Cs4Mn3CoF12 (R-3m)

The starting structure is that of Cs4CdNi3F12 (R-3m), with Ni replaced by Mn, and Cd replaced by Co.

VASP relaxed the atoms and the lattice in PBE+U, with PBE PAW potentials (F, Mn_pv, Co, Cs_sv), a 520 eV cutoff, Gaussian smearing of 0.05 eV, U = 3.9 eV on Mn d, U = 3.32 eV on Co d and 4×4×4 k-points along the computed cell's own vectors. r2SCAN was run once at that geometry, with no U, from the same starting spins. The spins are collinear and spin–orbit coupling is left out, so no moment has an orbital part. An atom's moment is the part within a sphere round it, so the atoms' moments needn't add up to the cell's. In a test, such moments on V to Ni lay typically 0.2 to 0.4 μB from measured ordered moments. In a test, a search of spin orders like the one below ended with antiparallel spins for three in four known antiferromagnets, and with parallel ones for seven in eight ferromagnets.

Computing times, on virtual CPUs of a shared server
Method | k-points | Work | Runs | Total CPU time
PBE+U (VASP) | 4×4×4 | 1 cell of 20 atoms, relaxed | 12 | 16 h
r2SCAN (VASP) | 4×4×4 | 1 cell of 20 atoms, fixed geometry | 1 | 6.4 h
A total includes any relaxation, mostly from another method's geometry, and further runs for band edges, spin states, other properties or references, whose cells and meshes can differ.

The PBE+U formation energy is against the pure elements, each relaxed by the same method but with no U on Mn or Co. It includes the fitted corrections of Wang et al. (2021) that the Materials Project uses: −0.462 eV for each F, −1.668 eV for each Mn and −1.638 eV for each Co. In a test on known compounds, such values lay typically 0.05 eV per atom from measured enthalpies, and over 0.18 in one case of ten. It doesn't show whether the crystal is stable against other compounds.

The crystal is trigonal (R-3m). Its 20-atom cell in POSCAR format:
Cs4Mn3CoF12
1.0
-6.3082 0 0
3.1541 -5.4631 0
3.1541 1.821 10.3297
F Mn Co Cs
12 3 1 4
Direct
0.7622 0.1635 0.3613
0.7622 0.6011 0.3613
0.9144 0.7162 0.113
0.0856 0.2862 0.8855
0.9144 0.2006 0.113
0.2378 0.8389 0.6372
0.0856 0.8019 0.8855
0.2378 0.4013 0.6372
0.8002 0.4013 0.6372
0.3987 0.2006 0.113
0.6013 0.8019 0.8855
0.1998 0.6011 0.3613
0.8097 0.4061 0.2139
0.1902 0.5963 0.7847
0 0.5012 0.4993
0 0.0012 0.9993
0.4289 0.7157 0.1426
0.7447 0.8736 0.6164
0.5711 0.2868 0.8559
0.2552 0.1288 0.3821

Spin moments in μB, in the same order of atoms:
PBE+U: 0.00 0.00 0.00 0.00 0.00 0.00 0.00 0.00 0.00 0.00 0.00 0.00 4.66 4.66 −4.65 −2.78 0.00 0.00 0.00 0.00
r2SCAN: −0.01 −0.01 0.00 0.00 0.00 −0.01 0.00 −0.01 −0.01 0.00 0.00 −0.01 4.60 4.60 −4.59 −2.74 0.00 0.00 0.00 0.00

Net spin moment of the 20-atom cell: PBE+U gives 2.00 μB, r2SCAN gives 2.00 μB
Formation energy: PBE+U gives −2.904 eV/atom
Volume: PBE+U gives 17.80 Å³ per atom

In PBE+U the state given has antiparallel spins that don't cancel, and a gap at the computed k-points. Its spins started with sizes of 5 μB on Mn and 4 μB on Co. The crystal was first relaxed from a start with parallel spins, and two other patterns of signs were then tried at that geometry. The lower lay 22 meV per atom of Co or Mn below the first state, so it was relaxed in its turn and was taken further. The first had parallel spins, with a net moment of 18.00 μB for this cell. An order that wasn't tried may lie lower. While the symmetry was kept, the lowest of these states had partly filled d levels and no gap. So it was relaxed again with no symmetry, which lets the d orbitals fill otherwise. That lowered it by 46 meV per atom, and gave the structure and values here. The orders weren't compared again. Any distortions of under 0.02 Å were then averaged out.